Relaxed structures from a DFT study of B on Ca's site in CaF2 (Fm-3m)

They can include metastable forms and reference structures, such as a clean host or a free molecule. Learned potentials proposed many of the starting structures, and made any amorphous part.

A periodic cell (BCa19F40, charge +1), relaxed in r2SCAN:
60
Lattice="-2.7192 5.4383 8.1575 8.1575 5.4383 2.7192 -8.1575 5.4383 -2.7192" pbc="T T T"
F -7.316 6.228 -1.921
F -4.322 6.778 -1.383
Ca -2.841 8.054 -0.113
Ca -5.436 5.338 0.017
B -0.013 10.857 0.004
Ca -2.689 2.758 0.11
F -0.814 10.046 0.863
F -6.797 6.842 1.183
F 1.284 3.828 1.338
F 3.949 4.078 1.334
F -1.344 7.04 1.289
F -4.07 4.083 1.375
F -1.359 4.281 1.447
F 1.443 6.599 1.359
F -4.113 6.771 1.401
F -3.901 9.484 1.36
F 1.638 9.238 1.54
Ca 2.767 5.395 2.748
Ca 0.108 8.126 2.691
Ca -5.432 8.162 2.719
Ca -2.736 10.984 2.727
Ca -0.115 2.828 2.839
Ca -2.745 5.496 2.762
F -1.337 9.542 3.836
F -1.326 6.807 3.957
F -4.119 9.551 4.05
F 1.405 4.115 4.113
F 1.383 6.809 4.071
F 4.023 6.783 4.064
F -6.975 9.485 4.08
F 1.346 9.544 4.139
F -4.095 12.245 4.085
F -1.384 12.245 4.206
F -1.375 4.105 4.326
F -4.072 6.84 4.257
F 6.623 7.074 4.35
F -10.097 10.039 4.589
Ca -2.597 8.265 5.32
Ca 0.025 5.55 5.432
Ca 2.724 8.165 5.438
Ca -5.479 10.835 5.407
Ca 0.033 10.932 5.397
Ca -2.823 13.563 5.469
F -1.192 7.06 6.538
F 4.102 9.544 6.737
F -1.352 9.714 6.711
F 1.421 6.786 6.812
F -3.997 9.267 6.819
F -6.666 9.517 6.823
F 1.36 9.522 6.78
F -4.16 12.034 6.802
F 1.4 12.214 6.756
F -1.371 12.477 6.869
F -3.588 6.229 7.364
Ca -0.026 8.199 8.044
Ca 2.719 10.776 8.142
Ca -2.714 10.872 8.156
Ca 0.122 13.491 8.273
F 3.794 9.227 9.327
F 1.602 12.218 9.539

A periodic cell (BCa19F40, charge -1), relaxed in r2SCAN:
60
Lattice="-2.7192 5.4383 8.1575 8.1575 5.4383 2.7192 -8.1575 5.4383 -2.7192" pbc="T T T"
B -7.825 5.924 -1.519
F -4.35 4.097 -1.379
F -5.682 7.963 -0.29
Ca -2.847 2.766 -0.137
Ca -2.802 8.181 -0.083
Ca -5.429 5.669 0.035
F 0.73 10.034 1.057
F -4.124 4.125 1.295
F 1.217 4.335 1.338
F 1.29 7.075 1.264
F -1.411 3.693 1.37
F -1.321 6.537 1.37
F -3.97 6.791 1.389
F 3.946 6.8 1.352
F -4.151 9.602 1.357
F -6.826 6.738 1.552
F -1.689 9.094 1.625
Ca -2.696 5.349 2.699
Ca 2.7 5.394 2.701
Ca -5.387 8.141 2.681
Ca -0.109 8.066 2.748
Ca -2.718 10.766 2.726
Ca 0.206 2.793 2.806
F 7.14 6.019 3.643
F 1.355 9.507 3.873
F -1.334 12.223 3.878
F -1.33 4.077 4.046
F -4.043 6.735 4.023
F 1.389 6.801 4.032
F -9.398 9.372 3.959
F -4.053 12.193 4.032
F -1.371 6.751 4.117
F 4.234 6.821 4.071
F -6.714 9.49 4.097
F -4.035 9.454 4.096
F 1.348 4.17 4.21
F -1.351 9.483 4.184
Ca 2.727 8.148 5.378
Ca 0.001 10.811 5.433
Ca -5.413 10.874 5.364
Ca -2.716 13.626 5.422
Ca -0.043 5.447 5.523
Ca -2.722 8.07 5.509
F -4.293 6.967 6.66
F 1.357 9.473 6.72
F 4.08 9.461 6.72
F -6.709 12.139 6.667
F -1.36 12.158 6.683
F 1.395 6.807 6.753
F -1.383 9.492 6.844
F -4.161 9.587 6.798
F -4.072 12.243 6.759
F 1.389 12.199 6.826
F -1.297 6.845 6.851
Ca 0.009 13.559 8.024
Ca -2.748 10.912 8.067
Ca 2.771 10.858 8.148
Ca -0.026 8.164 8.245
F 3.997 9.423 9.414
F 1.355 9.605 9.421

A periodic cell (BCa19F40, charge -3, atomic moments summing to 0.9 μB), relaxed in r2SCAN:
60
Lattice="-2.7192 5.4383 8.1575 8.1575 5.4383 2.7192 -8.1575 5.4383 -2.7192" pbc="T T T"
F -5.666 7.951 -0.158
Ca -2.718 2.68 -0.093
Ca -5.657 5.58 -0.055
Ca -2.868 8.134 -0.081
B 0.269 0.979 1.09
F -4.146 4.062 1.257
F -1.422 6.673 1.269
F 1.281 6.76 1.273
F -1.431 3.928 1.358
F 1.205 4.253 1.363
F -4.057 6.72 1.358
F 3.988 6.772 1.397
F -4.117 9.589 1.356
F -1.58 9.239 1.462
F -6.9 6.767 1.627
F 1.688 9.207 1.637
Ca -2.741 5.379 2.642
Ca -5.417 8.141 2.627
Ca -0.007 8.181 2.648
Ca 2.678 5.402 2.689
Ca -2.632 10.832 2.664
Ca 0.144 2.788 2.84
F 6.884 6.527 3.799
F -1.382 6.775 3.938
F -1.396 4.112 4.048
F -4.091 6.751 3.976
F 1.369 6.835 3.995
F -9.395 9.39 3.952
F -6.736 9.439 4.043
F -4.03 9.473 4.016
F -4.023 12.213 4.039
F -1.391 12.267 4.023
F 4.16 6.804 4.086
F -1.367 9.512 4.136
F 1.347 4.207 4.183
F 1.303 9.536 4.167
Ca -2.718 8.092 5.421
Ca 2.696 8.146 5.393
Ca -5.409 10.83 5.352
Ca -0.038 5.45 5.465
Ca -0.04 10.813 5.517
Ca -2.737 13.631 5.452
F -1.113 7.033 6.518
F -4.251 6.915 6.564
F -6.804 12.099 6.622
F 1.481 6.693 6.684
F -6.66 9.464 6.689
F -4.04 9.529 6.742
F 4.063 9.491 6.707
F -4.123 12.194 6.744
F 1.328 9.422 6.823
F -1.415 12.201 6.754
F -1.405 9.547 6.855
F 1.338 12.177 6.887
Ca -2.791 10.873 8.115
Ca -0.011 13.604 8.145
Ca 2.714 10.828 8.15
Ca -0.244 8.078 8.336
F 3.912 9.361 9.383
F 1.29 9.573 9.44

A periodic cell (BCa19F40, charge -2, atomic moments summing to 0.5 μB), relaxed in r2SCAN:
60
Lattice="-2.7192 5.4383 8.1575 8.1575 5.4383 2.7192 -8.1575 5.4383 -2.7192" pbc="T T T"
F -6.565 6.968 -1.194
Ca -2.703 2.797 -0.098
Ca 0.048 5.434 0.024
Ca -5.441 5.461 -0.013
Ca -2.665 8.198 -0.014
F -4.069 4.113 1.3
F -1.323 6.691 1.313
F -4.062 6.845 1.296
F -1.369 4.049 1.364
F 1.368 4.136 1.402
F 4.046 4.11 1.392
F -6.774 6.794 1.446
F 1.353 6.795 1.391
F 3.991 6.833 1.41
F -4.148 9.582 1.404
F 1.461 9.438 1.49
F -1.631 9.123 1.739
Ca 0.042 2.705 2.718
Ca -2.68 5.449 2.667
Ca 2.739 5.455 2.748
Ca -5.404 8.161 2.735
Ca 0.061 8.164 2.76
Ca -2.682 10.8 2.82
F 6.391 5.63 2.92
B 7.11 6.432 3.73
F -4.027 6.757 3.944
F -1.336 4.112 4.035
F -1.309 6.798 4.045
F -9.378 9.426 3.976
F 1.359 4.079 4.104
F 1.443 6.803 4.114
F 4.241 6.862 4.137
F -4.028 9.478 4.126
F -6.709 9.551 4.086
F -4.031 12.231 4.098
F -1.336 12.262 4.147
F 1.398 9.529 4.158
F -1.282 9.552 4.232
Ca 2.788 8.171 5.443
Ca -5.37 10.908 5.442
Ca 0.008 5.44 5.474
Ca -2.637 8.146 5.465
Ca 0.051 10.903 5.505
Ca -2.665 13.637 5.456
F -4.354 7.146 6.398
F -1.228 6.89 6.718
F 4.134 9.521 6.712
F 1.444 6.816 6.797
F 1.414 9.523 6.83
F -6.749 9.58 6.754
F -4.006 9.625 6.81
F -3.99 12.232 6.807
F -1.312 12.219 6.847
F -6.681 12.253 6.769
F -1.3 9.544 6.865
F 1.397 12.271 6.856
Ca 0.024 8.143 8.172
Ca 2.752 10.879 8.178
Ca -0.017 13.656 8.176
F 3.964 9.357 9.306

A periodic cell (BCa19F40, atomic moments summing to 0.6 μB), relaxed in r2SCAN:
60
Lattice="-2.7192 5.4383 8.1575 8.1575 5.4383 2.7192 -8.1575 5.4383 -2.7192" pbc="T T T"
F -4.3 4.081 -1.417
F -6.038 7.554 -0.672
Ca -2.814 2.733 -0.146
Ca -2.653 8.176 -0.056
Ca -5.387 5.546 0.028
B 0.164 0.844 0.774
F -1.381 3.773 1.326
F -4.102 4.072 1.296
F -3.975 6.782 1.319
F 3.967 6.772 1.328
F 1.302 7.171 1.298
F -4.096 9.526 1.323
F 0.841 10.568 1.254
F 1.32 4.378 1.359
F -1.283 6.549 1.477
F -6.819 6.71 1.494
F -1.525 9.168 1.601
Ca -2.717 5.322 2.679
Ca 2.768 5.438 2.723
Ca -5.362 8.09 2.673
Ca -2.699 10.773 2.683
Ca 0.138 2.812 2.79
Ca -0.105 8.041 2.839
F 6.928 6.113 3.416
F 1.373 9.452 3.924
F -1.364 12.249 3.865
F -1.321 4.105 4.037
F -3.984 6.728 3.965
F -9.387 9.396 3.993
F -4.055 9.481 4.047
F -4.123 12.186 4.033
F 1.431 4.074 4.132
F 1.406 6.729 4.076
F 4.219 6.809 4.068
F -6.687 9.47 4.062
F -1.373 9.52 4.178
F -1.309 6.801 4.414
Ca 0.057 5.3 5.449
Ca 2.73 8.124 5.391
Ca -2.814 8.177 5.445
Ca 0.025 10.805 5.417
Ca -5.426 10.868 5.382
Ca -2.701 13.604 5.427
F -4.342 7.035 6.516
F 4.096 9.439 6.714
F 1.39 9.478 6.738
F -1.323 12.107 6.702
F -6.609 12.188 6.708
F 1.167 6.795 6.778
F -1.361 9.343 6.833
F -4.141 9.611 6.797
F -3.996 12.237 6.786
F 1.428 12.177 6.79
F -1.937 6.686 7.713
Ca 0.048 13.519 8.007
Ca 2.79 10.837 8.135
Ca -2.728 10.89 8.114
Ca 0.085 8.242 8.246
F 4.055 9.446 9.396
F 1.398 9.562 9.504

A periodic cell (BCa19F40, charge -5), relaxed in r2SCAN:
60
Lattice="-2.7192 5.4383 8.1575 8.1575 5.4383 2.7192 -8.1575 5.4383 -2.7192" pbc="T T T"
B -7.087 5.433 -1.612
F -5.663 7.874 -0.21
Ca -2.872 8.19 -0.071
Ca -2.903 2.682 -0.043
Ca -5.476 5.452 -0.025
F -1.478 6.73 1.137
F -1.457 4.091 1.178
F 1.166 4.106 1.261
F 1.161 6.788 1.267
F -4.219 9.613 1.314
F -4.058 4.13 1.416
F -4.061 6.795 1.418
F -1.702 9.247 1.51
F -6.89 6.718 1.591
F 2.522 8.46 2.52
Ca 0.137 2.386 2.568
Ca 2.551 5.423 2.623
Ca -2.68 5.462 2.626
Ca -5.508 8.164 2.592
Ca 0.142 8.48 2.594
Ca -2.68 10.88 2.644
F -9.382 9.335 3.778
F -1.424 4.107 3.926
F -1.387 6.888 3.869
F -4.08 9.493 3.947
F 1.211 4.091 4.048
F -4.108 6.778 4.01
F -6.748 9.579 3.97
F -4.069 12.266 3.965
F 3.939 6.729 4.065
F 1.25 6.767 4.067
F -1.397 12.248 4.126
F 6.487 6.993 4.156
F -1.417 9.596 4.159
F 1.236 9.575 4.308
Ca 2.654 8.182 5.323
Ca -5.395 10.891 5.297
Ca -0.078 5.443 5.381
Ca -2.747 8.138 5.371
Ca -2.747 13.657 5.384
Ca -0.061 10.89 5.586
F -1.29 6.932 6.488
F -4.263 6.978 6.648
F -6.551 9.54 6.645
F -3.999 9.599 6.613
F -4.046 12.247 6.642
F 1.388 6.827 6.734
F 4.042 9.533 6.731
F -6.593 12.152 6.7
F -1.372 9.486 6.841
F 1.36 9.517 6.847
F -1.417 12.233 6.819
F 1.332 12.331 6.877
Ca -2.805 10.875 8.07
Ca 2.686 10.895 8.158
Ca -0.171 7.846 8.302
Ca -0.149 13.892 8.31
F 3.935 9.439 9.4
F 1.269 9.559 9.432
F 1.255 12.145 9.472

A periodic cell (BCa19F40, charge -5, atomic moments summing to 0.8 μB), relaxed in r2SCAN:
60
Lattice="-2.7192 5.4383 8.1575 8.1575 5.4383 2.7192 -8.1575 5.4383 -2.7192" pbc="T T T"
B -7.178 5.433 -1.687
F -5.656 7.882 -0.206
Ca -2.869 8.201 -0.067
Ca -2.9 2.677 -0.045
Ca -5.429 5.448 0.012
F -1.47 6.742 1.135
F -1.463 4.107 1.155
F 1.162 4.121 1.273
F 1.166 6.764 1.277
F -4.229 9.612 1.317
F -4.052 4.115 1.424
F -4.048 6.802 1.422
F -6.887 6.702 1.564
F -1.738 9.234 1.575
F 2.526 8.445 2.522
Ca 0.143 2.413 2.556
Ca 2.559 5.424 2.628
Ca -2.671 5.457 2.623
Ca -5.511 8.161 2.597
Ca 0.145 8.454 2.573
Ca -2.715 10.88 2.667
F -9.317 9.318 3.751
F -1.412 4.094 3.906
F -1.386 6.874 3.863
F 1.222 4.086 4.05
F -4.102 6.775 4.006
F -4.081 9.484 3.96
F -6.739 9.585 3.986
F -4.07 12.274 3.974
F 3.925 6.721 4.06
F 1.251 6.772 4.066
F -1.38 12.234 4.143
F 6.438 7.038 4.247
F -1.407 9.599 4.168
F 1.234 9.589 4.278
Ca 2.647 8.18 5.324
Ca -5.386 10.892 5.304
Ca -0.06 5.442 5.357
Ca -2.735 8.126 5.38
Ca -2.734 13.663 5.392
Ca -0.062 10.891 5.588
F -1.209 6.965 6.462
F -4.286 6.99 6.628
F -4.002 9.594 6.611
F -4.044 12.24 6.641
F 1.398 6.817 6.749
F 4.053 9.537 6.727
F -6.584 9.561 6.651
F -6.616 12.144 6.698
F 1.366 9.521 6.829
F -1.411 12.234 6.836
F -1.371 9.501 6.853
F 1.333 12.328 6.861
Ca -2.809 10.878 8.068
Ca 2.688 10.894 8.149
Ca -0.187 7.884 8.314
Ca -0.173 13.854 8.32
F 3.901 9.409 9.367
F 1.26 9.566 9.426
F 1.251 12.148 9.46

A periodic cell (BCa19F40, charge -4, atomic moments summing to 0.5 μB), relaxed in r2SCAN:
60
Lattice="-2.7192 5.4383 8.1575 8.1575 5.4383 2.7192 -8.1575 5.4383 -2.7192" pbc="T T T"
B -7.947 5.907 -1.256
F -5.631 7.98 -0.169
Ca -2.715 2.67 -0.097
Ca -2.968 8.077 -0.089
Ca -5.743 5.642 0.014
F -1.612 6.511 1.038
F -1.398 3.893 1.349
F -4.082 4.081 1.252
F 1.207 4.209 1.298
F 1.153 6.823 1.276
F -4.19 9.674 1.327
F -4.155 6.732 1.426
F 3.962 6.715 1.367
F -1.854 8.932 1.633
F -6.937 6.878 1.67
F 2.141 9.018 1.919
Ca -2.728 5.409 2.62
Ca -5.42 8.213 2.619
Ca 0.078 8.491 2.632
Ca -2.519 10.833 2.629
Ca 0.108 2.678 2.734
Ca 2.612 5.426 2.658
F 6.858 6.644 3.868
F -1.338 6.838 3.855
F -9.386 9.42 3.94
F -6.754 9.554 3.931
F -1.414 4.135 4.028
F -4.078 6.763 3.996
F 1.37 6.878 4.025
F -4.017 9.491 3.991
F -4.039 12.239 3.975
F 1.262 4.208 4.08
F 4.141 6.826 4.054
F -1.444 12.322 4.11
F -1.372 9.538 4.23
F 1.358 9.595 4.279
Ca -5.368 10.848 5.296
Ca -0.047 5.498 5.389
Ca -2.722 8.095 5.382
Ca 2.73 8.168 5.38
Ca -0.037 10.868 5.518
Ca -2.738 13.672 5.459
F -1.22 6.958 6.536
F -6.435 9.294 6.458
F -4.228 6.904 6.584
F -4.088 12.211 6.638
F 1.414 6.799 6.746
F -3.958 9.54 6.715
F 4.074 9.517 6.727
F -6.79 11.982 6.671
F 1.369 9.484 6.829
F -1.384 12.229 6.792
F -1.335 9.525 6.864
F 1.377 12.247 6.893
Ca -2.778 10.875 8.08
Ca 0.013 13.639 8.13
Ca 2.711 10.846 8.165
Ca -0.209 7.993 8.307
F 3.879 9.36 9.432
F 1.27 9.545 9.406

A periodic cell (BCa19F40, charge -3, atomic moments summing to 0.9 μB), relaxed in r2SCAN:
60
Lattice="-2.7192 5.4383 8.1575 8.1575 5.4383 2.7192 -8.1575 5.4383 -2.7192" pbc="T T T"
B -7.169 6.435 -1.694
Ca -2.718 2.71 -0.07
Ca -5.472 5.429 -0.067
Ca -2.72 8.194 -0.059
F -1.389 6.785 1.242
F -4.096 4.049 1.297
F 4.003 4.092 1.349
F -1.382 4.172 1.266
F 1.283 6.704 1.32
F -4.09 6.802 1.299
F 4.004 6.786 1.339
F -4.172 9.523 1.321
F 1.317 4.115 1.358
F -6.782 6.809 1.434
F -1.577 9.363 1.453
F 1.729 9.094 1.668
F 0.239 11.126 2.033
Ca -2.742 5.431 2.618
Ca -0.044 2.683 2.663
Ca 2.636 5.436 2.678
Ca -5.44 8.155 2.673
Ca -0.036 8.22 2.663
Ca -2.688 10.881 2.682
F -1.439 6.803 3.879
F -9.387 9.409 3.926
F -1.402 4.114 3.989
F 3.901 6.747 4.036
F -4.107 6.78 3.982
F 1.264 6.807 4.044
F -6.727 9.509 4.033
F -4.059 9.509 4.028
F -4.036 12.253 4.039
F 1.309 4.07 4.062
F -1.373 9.534 4.119
F 1.343 9.529 4.181
F -1.348 12.239 4.191
F 6.341 7.154 4.372
Ca -0.026 5.427 5.414
Ca -2.728 8.125 5.419
Ca 2.695 8.146 5.403
Ca -5.398 10.891 5.396
Ca -2.706 13.649 5.433
Ca 0.002 10.87 5.454
F -1.047 7.101 6.355
F -4.229 6.912 6.62
F -6.672 9.54 6.719
F -4.043 9.548 6.73
F 4.063 9.53 6.705
F -4.025 12.214 6.73
F 1.466 6.751 6.761
F 1.361 9.494 6.826
F -1.366 9.593 6.806
F -6.684 12.241 6.761
F -1.342 12.232 6.818
F 1.374 12.233 6.807
Ca -2.723 10.87 8.119
Ca 0.002 13.627 8.118
Ca -0.095 8.061 8.164
Ca 2.72 10.859 8.165
F 3.953 9.406 9.358

A periodic cell (BCa19F40, charge -4, atomic moments summing to 0.4 μB), relaxed in r2SCAN:
60
Lattice="-2.7192 5.4383 8.1575 8.1575 5.4383 2.7192 -8.1575 5.4383 -2.7192" pbc="T T T"
F -6.67 6.934 -1.179
Ca -2.66 2.688 -0.014
Ca -5.378 5.498 -0.018
Ca -2.436 8.236 -0.017
Ca 0.044 5.371 0.059
F -3.991 4.14 1.22
F -1.342 6.628 1.296
F -4.099 6.934 1.317
F -1.318 4.041 1.382
F 1.379 4.083 1.397
F -6.747 6.808 1.408
F 1.328 6.756 1.417
F 4.026 6.843 1.376
F 4.067 4.159 1.532
F -4.372 9.784 1.518
F 1.641 9.365 1.605
F -2.178 8.851 2.118
Ca -0.065 8.227 2.586
Ca -2.769 5.541 2.651
Ca 2.649 5.535 2.745
Ca -5.506 8.252 2.731
Ca -2.755 10.896 2.747
Ca -0.051 2.678 2.808
F -8.333 8.401 2.96
F -1.625 4.103 4.005
F 1.247 4.193 3.981
F -1.353 6.749 4.021
F -4.05 6.961 4.026
F 1.308 6.889 4.134
F 4.02 6.915 4.081
F -6.637 9.684 4.138
F -1.365 12.11 4.129
F -4.018 12.373 4.081
F 6.648 6.88 4.245
F -3.989 9.62 4.203
F 1.451 9.622 4.18
F -1.174 9.523 4.263
Ca -0.111 5.332 5.502
Ca -2.64 8.139 5.454
Ca 2.696 8.218 5.463
Ca 0.074 10.929 5.52
Ca -5.34 10.952 5.48
Ca -2.48 13.535 5.635
F 3.83 9.841 6.467
F -4.168 6.897 6.67
F -1.137 6.963 6.651
F -6.675 9.568 6.746
F 1.46 6.839 6.848
F -4.022 9.498 6.848
F -3.939 12.088 6.807
F -6.666 12.291 6.82
F -1.357 9.491 6.883
F 1.287 9.526 6.918
F 1.482 12.233 6.864
F -1.274 12.01 6.952
B -2.524 14.875 7.968
Ca -0.047 13.663 8.061
Ca 0 8.125 8.226
Ca 2.75 10.911 8.185
F 3.744 9.089 8.898

A periodic cell (BCa19F40, charge -4, atomic moments summing to 0.5 μB), relaxed in r2SCAN:
60
Lattice="-2.7192 5.4383 8.1575 8.1575 5.4383 2.7192 -8.1575 5.4383 -2.7192" pbc="T T T"
F -6.396 7.257 -0.679
Ca -5.458 5.249 -0.246
Ca -2.748 2.612 -0.003
Ca -0.097 5.437 -0.033
Ca -2.849 8.197 -0.007
F -1.524 6.73 1.172
F 3.863 4.025 1.334
F -1.448 4.078 1.341
F 1.151 6.74 1.294
F -4.239 6.791 1.321
F -4.271 9.554 1.313
F -4.04 4.112 1.363
F 1.155 4.169 1.413
F 4.052 6.64 1.402
F -1.711 9.3 1.589
F -7.111 6.959 1.67
Ca -2.779 5.493 2.647
Ca 0.069 8.336 2.605
F 2.49 8.316 2.591
Ca 2.538 5.514 2.71
Ca -5.541 8.145 2.669
Ca -2.739 10.911 2.708
Ca -0.088 2.749 2.789
F -1.509 6.962 3.781
F -4.184 6.786 3.992
F -6.792 9.445 4.049
F -4.141 9.535 3.989
F -4.121 12.292 4.024
F -1.452 4.184 4.118
F 1.24 4.164 4.13
F 4.006 6.74 4.114
F 1.142 6.793 4.149
F -9.627 9.501 4.095
F 1.224 9.749 4.14
F 6.676 6.909 4.22
F -1.438 9.649 4.196
F -1.509 12.303 4.16
Ca -2.809 8.167 5.326
Ca 2.616 8.218 5.266
Ca -5.468 10.884 5.373
Ca -2.823 13.665 5.479
Ca -0.072 5.443 5.644
Ca -0.097 10.914 5.581
B -9.451 10.423 5.716
F -1.152 7.215 6.301
F -4.215 6.904 6.617
F -6.525 9.444 6.735
F -4.018 9.538 6.721
F 4.027 9.542 6.726
F -4.075 12.194 6.698
F 1.46 6.829 6.757
F 1.335 9.486 6.783
F -6.659 12.188 6.787
F -1.416 12.32 6.838
F -1.37 9.609 6.943
F 1.308 12.229 6.941
Ca -0.154 7.884 8.203
Ca 2.652 10.828 8.176
Ca -0.044 13.637 8.354
F 3.832 9.392 9.416

A periodic cell (BCa19F40, charge -5, atomic moments summing to 0.8 μB), relaxed in r2SCAN:
60
Lattice="-2.7192 5.4383 8.1575 8.1575 5.4383 2.7192 -8.1575 5.4383 -2.7192" pbc="T T T"
F -3.947 4.094 -1.219
F -6.594 6.957 -1.186
Ca -2.412 2.453 -0.208
Ca -5.424 5.421 -0.007
Ca -2.731 8.225 -0.004
Ca 0.06 5.463 0.097
F -1.409 4.069 1.242
F -4.156 4.058 1.345
F -4.097 6.835 1.272
F -1.369 6.804 1.281
F -6.776 6.747 1.443
F 4.014 6.586 1.468
F 1.363 6.803 1.504
F -1.486 9.393 1.537
F 1.554 9.376 1.471
F -4.127 9.531 1.468
F 3.745 3.929 1.606
F 1.19 4.167 1.585
Ca -2.698 5.38 2.573
Ca 0.018 8.218 2.739
Ca 0.031 2.654 2.795
Ca -2.661 10.906 2.77
Ca 2.646 5.415 2.858
Ca -5.447 8.19 2.86
F -1.341 6.748 3.814
F -3.99 6.762 3.779
F -9.02 9.064 3.828
F -1.342 4.073 3.938
F 4.039 6.771 4.133
F 1.349 9.524 4.15
F -6.672 9.649 4.142
F -3.96 9.571 4.051
F -3.963 12.269 4.124
F 1.314 4.049 4.229
F 1.339 6.791 4.172
F -1.33 9.554 4.17
F -1.313 12.252 4.291
F 6.664 6.967 4.394
Ca -2.736 7.981 5.415
Ca -0.231 5.482 5.52
Ca 2.731 8.137 5.508
Ca -5.267 10.806 5.528
F -5.246 7.942 5.575
Ca -0.023 10.825 5.577
Ca -2.744 13.839 5.552
F -0.541 7.624 6.033
F 4.155 9.526 6.605
F 1.353 12.183 6.747
B -3.137 5.928 6.822
F -3.815 9.562 6.817
F -6.673 12.135 6.828
F 1.584 6.752 6.946
F 1.452 9.541 6.865
F -3.916 12.182 6.858
F -1.268 12.17 7.017
F -1.224 9.652 7.11
Ca 2.937 10.987 8.131
Ca 0.084 8.097 8.153
Ca 0.233 13.571 8.242
F 3.28 8.869 8.848

A periodic cell (BCa19F40, charge -5, atomic moments summing to 0.8 μB), relaxed in r2SCAN:
60
Lattice="-2.7192 5.4383 8.1575 8.1575 5.4383 2.7192 -8.1575 5.4383 -2.7192" pbc="T T T"
F -5.98 7.668 -0.53
Ca -2.824 8.098 -0.056
Ca -5.705 5.531 0.001
Ca -2.553 2.459 0.133
F -1.427 6.656 1.149
F -4.176 4.089 1.169
F -1.31 4.107 1.15
F -4.319 9.439 1.158
F 1.263 4.203 1.25
F 3.962 6.593 1.342
F -4.11 6.71 1.305
B -0.388 11.421 1.317
F 1.225 6.802 1.363
F -6.816 6.755 1.628
F 1.926 9.159 1.629
F -2.061 8.91 1.881
Ca -2.697 5.314 2.547
Ca -5.371 8.142 2.643
Ca -0.01 8.433 2.583
Ca -0.088 2.626 2.693
Ca 2.571 5.365 2.658
Ca -2.503 11.004 2.689
F -3.991 6.718 3.914
F -1.295 6.828 3.888
F -9.315 9.332 3.945
F 3.979 6.602 3.981
F -6.708 9.509 3.995
F -4.022 9.471 3.951
F 1.247 4.067 4.086
F -1.378 4.22 4.072
F 1.375 6.798 4.085
F -4.1 12.166 4.12
F 1.366 9.459 4.215
F -1.326 9.552 4.244
F -1.302 12.239 4.364
F 5.568 7.998 5.269
Ca -2.672 8.083 5.331
Ca 0 5.449 5.408
Ca 2.876 8.091 5.365
Ca -5.336 10.758 5.391
Ca -2.702 13.664 5.38
Ca 0.049 10.812 5.525
F -4.299 7.019 6.438
F -1.229 6.873 6.586
F -6.375 9.189 6.626
F -3.807 9.601 6.605
F -6.719 11.961 6.705
F -4.023 12.238 6.703
F 1.423 6.759 6.783
F 1.42 9.422 6.821
F -1.248 9.474 6.844
F 4.047 9.551 6.753
F -1.24 12.165 6.893
F 1.484 12.198 6.859
Ca -2.702 10.896 8.065
Ca 0.129 13.552 8.139
Ca -0.081 8.03 8.192
Ca 2.752 10.813 8.192
F 1.316 9.419 9.401
F 3.964 9.354 9.412

A periodic cell (BCa19F40, charge -1), relaxed in r2SCAN:
60
Lattice="-2.7192 5.4383 8.1575 8.1575 5.4383 2.7192 -8.1575 5.4383 -2.7192" pbc="T T T"
F -4.088 6.85 -1.344
Ca -2.726 2.713 -0.016
Ca -5.425 5.416 -0.033
Ca 0.006 5.424 0.012
Ca -2.679 8.21 0.028
F -0.001 10.844 0.133
F -6.798 6.81 1.216
F -4.088 4.088 1.33
F -1.369 4.124 1.321
F -4.082 6.806 1.334
F 1.361 3.996 1.392
F 4.05 4.151 1.406
F 1.324 6.714 1.374
F -1.344 6.767 1.395
F 4.025 6.809 1.358
F -4.159 9.547 1.359
F 1.564 9.29 1.574
F -1.549 9.356 1.587
Ca -0.07 2.725 2.706
Ca -2.724 5.462 2.697
Ca 2.681 5.462 2.737
Ca -5.44 8.17 2.683
Ca -0.015 8.176 2.744
Ca -2.723 10.899 2.72
F -9.336 9.361 3.927
F -1.38 4.113 4.014
F -4.068 6.831 4.01
F 1.31 4.074 4.083
F 1.328 6.806 4.104
F 3.997 6.809 4.077
F -4.076 9.541 4.071
F -6.722 9.557 4.075
F -4.098 12.272 4.092
F -1.369 6.813 4.21
F -1.355 9.559 4.165
F 1.357 9.552 4.163
F -1.35 12.258 4.161
F 6.595 6.979 4.253
Ca 0.012 5.396 5.435
Ca -2.767 8.203 5.421
Ca 2.717 8.182 5.442
Ca -5.424 10.919 5.442
Ca 0.003 10.895 5.459
Ca -2.727 13.63 5.475
F -4.198 6.982 6.657
F 4.091 9.555 6.734
F 1.374 12.269 6.746
F 1.302 6.838 6.801
F -1.324 9.434 6.828
F -6.725 9.559 6.765
F -4.044 9.584 6.78
F 1.396 9.567 6.84
F -4.068 12.218 6.837
F -1.356 12.164 6.842
F -1.424 6.705 7.035
Ca 0.105 8.258 8.205
Ca 2.768 10.922 8.183
Ca -0.001 13.593 8.159
B -1.784 6.303 8.43
F 3.918 9.384 9.355
